Trigonal HgPb4SSe4 from first principles

This crystal was modelled from HgZn4SSe4 (R3m; itself made from Zn5SSe4 by substitution) by replacing Zn by Pb.

We optimised the atoms and lattice with plane-wave HSE06 in VASP, keeping the symmetry. For comparison we relaxed it with r2SCAN (VASP) and the machine-learned potential PET-MAD-S 1.6.

Computing times, on virtual CPUs of a shared AMD EPYC server
Method | k-points | One run
HSE06 (VASP) | 3×3×3 | 9.6 min on 16 CPUs
r2SCAN (VASP) | 6×6×6 | 3.8 min on 12 CPUs
MVS (VASP) | 6×6×6 | 5.7 min on 8 CPUs
M05-2X (VASP) | 3×3×3 | 7.5 min on 16 CPUs
PET-MAD-S 1.6 | n/a | under 1 s on 1 CPU
One run is the wall time to compute the 10-atom cell from scratch, at fixed geometry with those k-points, plus any analysis of its bands, orbitals and charges, which differs between methods. Semilocal runs correct the energies, forces and stresses of HSE06 (VASP) for a coarse k-mesh, and a single run's time leaves them out.

The cell's proportions changed by 24% as it relaxed. A machine-learned potential finds that this structure, once disturbed, distorts and gains at least 107 meV per atom. Spin-orbit coupling is left out of the properties listed below, though the crystal holds Hg and Pb. The formation energy's elemental references include the S8 molecule. The HSE06 k-mesh is coarse, which can put its gap about 0.1 eV off.

The crystal is trigonal (R3m). Its primitive cell in extended XYZ format, in Å:
10
Lattice="2.1548 3.7321 0 -2.1548 3.7321 0 0 -2.4881 22.5696" pbc="T T T"
S 0 4.976 19.216
Pb 0 4.976 22.488
Pb 0 2.488 17.972
Pb 0 0 13.204
Pb 0 2.488 4.713
Se 0 2.488 14.642
Se 0 0 9.794
Se 0 4.976 6.12
Se 0 2.488 1.354
Hg 0 4.976 8.987

At 0 K, PET-MAD-S 1.6 finds a vibration that is very soft or unstable.

Property | Method and value
Band gap (eV) | HSE06 gives 1.17, r2SCAN gives 0.85
Formation energy (eV/atom) | HSE06 gives −0.382, r2SCAN gives −0.413, PET-MAD-S 1.6 gives −0.436
Volume per atom (Å³) | HSE06 gives 36.30, r2SCAN gives 36.03, PET-MAD-S 1.6 gives 36.29
Harmonic-mean electron mass (m_e) | r2SCAN gives 0.154

In HSE06 the gap is indirect. M05-2X typically makes a semiconductor's gap 2.1 eV too wide. The hybrid M05-2X in the program VASP disagrees on the band gap, giving 3.47 eV. PBEsol in the program VASP disagrees on the band gap, giving 0.46 eV.